Relaxed structures: PdSeS

In PdSeS, one S atom in 9 was replaced by P or Cl. All runs used one cell of 27 atoms, in which the atoms and the lattice relaxed.

PdSeS (P3m1), relaxed in r2SCAN+D3(BJ) (VASP):
{"group": "P3m1", "cell": {"a": 3.651, "c": 4.797}, "sites": [["Pd", "1a", 0, 0, 0.9996], ["S", "1c", "2/3", "1/3", 0.2497], ["Se", "1b", "1/3", "2/3", 0.7229]]}

PdSeS (P3m1), relaxed in rev-vdW-DF2 (VASP):
{"group": "P3m1", "cell": {"a": 3.681, "c": 4.723}, "sites": [["Pd", "1a", 0, 0, 0.0002], ["S", "1c", "2/3", "1/3", 0.2552], ["Se", "1b", "1/3", "2/3", 0.7167]]}

P substituting for S in PdSeS (P3m1), 1 in 9, relaxed in r2SCAN+D3(BJ) (VASP):
{"group": "R3m", "cell": {"a": 10.964, "c": 14.124}, "sites": [["P", "3a", 0, 0, 0.3516], ["Pd", "9b", 0.221, 0.1105, 0.1142], ["Pd", "9b", 0.2219, 0.111, 0.4412], ["Pd", "9b", 0.2221, 0.4442, 0.4433], ["S", "3a", 0, 0, 0.0292], ["S", "3a", 0, 0, 0.6922], ["S", "18c", 0.0004, 0.3318, 0.0268], ["Se", "9b", 0.1066, 0.2132, 0.2129], ["Se", "9b", 0.1093, 0.2185, 0.5337], ["Se", "9b", 0.1103, 0.2205, 0.8713]]}

P substituting for S in PdSeS (P3m1), 1 in 9, relaxed in rev-vdW-DF2 (VASP):
{"group": "R3m", "cell": {"a": 11.043, "c": 14.019}, "sites": [["P", "3a", 0, 0, 0.0205], ["Pd", "9b", 0.2212, 0.1106, 0.7795], ["Pd", "9b", 0.222, 0.4441, 0.11], ["Pd", "9b", 0.2222, 0.4443, 0.7755], ["S", "3a", 0, 0, 0.3573], ["S", "3a", 0, 0, 0.6931], ["S", "18c", 0.0008, 0.335, 0.3586], ["Se", "9b", 0.1068, 0.2137, 0.8795], ["Se", "9b", 0.1095, 0.2191, 0.2031], ["Se", "9b", 0.1105, 0.2209, 0.5392]]}

Cl substituting for S in PdSeS (P3m1), 1 in 9, relaxed in r2SCAN+D3(BJ) (VASP):
{"group": "R3m", "cell": {"a": 10.946, "c": 14.671}, "sites": [["Cl", "3a", 0, 0, 0.351], ["Pd", "9b", 0.2203, 0.4407, 0.1126], ["Pd", "9b", 0.222, 0.111, 0.7782], ["Pd", "9b", 0.2221, 0.111, 0.1116], ["S", "3a", 0, 0, 0.027], ["S", "3a", 0, 0, 0.6947], ["S", "18c", 0.0001, 0.3338, 0.6968], ["Se", "9b", 0.1089, 0.5544, 0.8678], ["Se", "9b", 0.1104, 0.5552, 0.2035], ["Se", "9b", 0.1107, 0.2213, 0.8694]]}

Cl substituting for S in PdSeS (P3m1), 1 in 9, relaxed in rev-vdW-DF2 (VASP):
{"group": "R3m", "cell": {"a": 11.051, "c": 14.34}, "sites": [["Cl", "3a", 0, 0, 0.3503], ["Pd", "9b", 0.2205, 0.4409, 0.1125], ["Pd", "9b", 0.2219, 0.111, 0.7782], ["Pd", "9b", 0.2221, 0.111, 0.1112], ["S", "3a", 0, 0, 0.0244], ["S", "3a", 0, 0, 0.6923], ["S", "18c", 0.0001, 0.3334, 0.028], ["Se", "9b", 0.1088, 0.5544, 0.8698], ["Se", "9b", 0.1104, 0.5552, 0.206], ["Se", "9b", 0.1106, 0.2213, 0.8719]]}
